Relaxed structures: Zn3STe2

Biaxial strain was applied to Zn3STe2 in the (001) plane. Positive strain is tensile. Indices refer to the conventional cell of the ordered crystal (C222). On the hexagonal axes of the simpler crystal in which S and Te aren't told apart, (001) is of the type {0001}. The atoms and the rest of the lattice relaxed, so that the only stress is the imposed one.

Zn3STe2 (C222), relaxed in HSE06 (VASP):
{"group": "C222", "cell": {"a": 4.243, "b": 7.021, "c": 9.368}, "sites": [["S", "2c", 0, 0.5, 0.5], ["Te", "4k", 0.25, 0.25, 0.1789], ["Zn", "2b", 0, 0.5, 0], ["Zn", "4k", 0.25, 0.25, 0.6458]]}

Zn3STe2 (C222), relaxed in PBEsol (ABINIT):
{"group": "C222", "cell": {"a": 4.201, "b": 6.961, "c": 9.207}, "sites": [["S", "2c", 0, 0.5, 0.5], ["Te", "4k", 0.25, 0.25, 0.1797], ["Zn", "2b", 0, 0.5, 0], ["Zn", "4k", 0.25, 0.25, 0.6438]]}

Zn3STe2 (C222), -0.75% biaxial strain in the (001) plane, relaxed in HSE06 (VASP):
{"group": "C222", "cell": {"a": 4.212, "b": 6.97, "c": 9.423}, "sites": [["S", "2c", 0, 0.5, 0.5], ["Te", "4k", 0.25, 0.25, 0.1789], ["Zn", "2b", 0, 0.5, 0], ["Zn", "4k", 0.25, 0.25, 0.6458]]}

Zn3STe2 (C222), -0.75% biaxial strain in the (001) plane, relaxed in PBEsol (ABINIT):
{"group": "C222", "cell": {"a": 4.17, "b": 6.909, "c": 9.272}, "sites": [["S", "2c", 0, 0.5, 0.5], ["Te", "4k", 0.25, 0.25, 0.1796], ["Zn", "2b", 0, 0.5, 0], ["Zn", "4k", 0.25, 0.25, 0.644]]}

Zn3STe2 (C222), -0.75% biaxial strain in the (001) plane, relaxed in r2SCAN (VASP):
{"group": "C222", "cell": {"a": 4.191, "b": 6.965, "c": 9.399}, "sites": [["S", "2c", 0, 0.5, 0.5], ["Te", "4k", 0.25, 0.25, 0.1789], ["Zn", "2b", 0, 0.5, 0], ["Zn", "4k", 0.25, 0.25, 0.645]]}

Zn3STe2 (C222), -1.5% biaxial strain in the (001) plane, relaxed in HSE06 (VASP):
{"group": "C222", "cell": {"a": 4.18, "b": 6.918, "c": 9.484}, "sites": [["S", "2c", 0, 0.5, 0.5], ["Te", "4k", 0.25, 0.25, 0.1789], ["Zn", "2b", 0, 0.5, 0], ["Zn", "4k", 0.25, 0.25, 0.6458]]}

Zn3STe2 (C222), -1.5% biaxial strain in the (001) plane, relaxed in PBEsol (ABINIT):
{"group": "C222", "cell": {"a": 4.139, "b": 6.857, "c": 9.33}, "sites": [["S", "2c", 0, 0.5, 0.5], ["Te", "4k", 0.25, 0.25, 0.1796], ["Zn", "2b", 0, 0.5, 0], ["Zn", "4k", 0.25, 0.25, 0.644]]}

Zn3STe2 (C222), -1.5% biaxial strain in the (001) plane, relaxed in r2SCAN (VASP):
{"group": "C222", "cell": {"a": 4.159, "b": 6.912, "c": 9.456}, "sites": [["S", "2c", 0, 0.5, 0.5], ["Te", "4k", 0.25, 0.25, 0.1788], ["Zn", "2b", 0, 0.5, 0], ["Zn", "4k", 0.25, 0.25, 0.6452]]}

Zn3STe2 (C222), -2.25% biaxial strain in the (001) plane, relaxed in HSE06 (VASP):
{"group": "C222", "cell": {"a": 4.148, "b": 6.865, "c": 9.541}, "sites": [["S", "2c", 0, 0.5, 0.5], ["Te", "4k", 0.25, 0.25, 0.1789], ["Zn", "2b", 0, 0.5, 0], ["Zn", "4k", 0.25, 0.25, 0.6457]]}

Zn3STe2 (C222), -2.25% biaxial strain in the (001) plane, relaxed in PBEsol (ABINIT):
{"group": "C222", "cell": {"a": 4.107, "b": 6.805, "c": 9.395}, "sites": [["S", "2c", 0, 0.5, 0.5], ["Te", "4k", 0.25, 0.25, 0.1796], ["Zn", "2b", 0, 0.5, 0], ["Zn", "4k", 0.25, 0.25, 0.644]]}

Zn3STe2 (C222), -2.25% biaxial strain in the (001) plane, relaxed in r2SCAN (VASP):
{"group": "C222", "cell": {"a": 4.127, "b": 6.86, "c": 9.514}, "sites": [["S", "2c", 0, 0.5, 0.5], ["Te", "4k", 0.25, 0.25, 0.1787], ["Zn", "2b", 0, 0.5, 0], ["Zn", "4k", 0.25, 0.25, 0.6454]]}

Zn3STe2 (C222), -2.25% biaxial strain in the (001) plane, other dimensions held, relaxed in HSE06 (VASP):
{"group": "C222", "cell": {"a": 4.148, "b": 6.865, "c": 9.368}, "sites": [["S", "2c", 0, 0.5, 0.5], ["Te", "4k", 0.25, 0.25, 0.179], ["Zn", "2b", 0, 0.5, 0], ["Zn", "4k", 0.25, 0.25, 0.6455]]}

Zn3STe2 (C222), -2.25% biaxial strain in the (001) plane, other dimensions held, relaxed in PBEsol (ABINIT):
{"group": "C222", "cell": {"a": 4.107, "b": 6.805, "c": 9.208}, "sites": [["S", "2c", 0, 0.5, 0.5], ["Te", "4k", 0.25, 0.25, 0.1798], ["Zn", "2b", 0, 0.5, 0], ["Zn", "4k", 0.25, 0.25, 0.6435]]}

Zn3STe2 (C222), -2.25% biaxial strain in the (001) plane, other dimensions held, relaxed in r2SCAN (VASP):
{"group": "C222", "cell": {"a": 4.127, "b": 6.86, "c": 9.337}, "sites": [["S", "2c", 0, 0.5, 0.5], ["Te", "4k", 0.25, 0.25, 0.1789], ["Zn", "2b", 0, 0.5, 0], ["Zn", "4k", 0.25, 0.25, 0.6451]]}
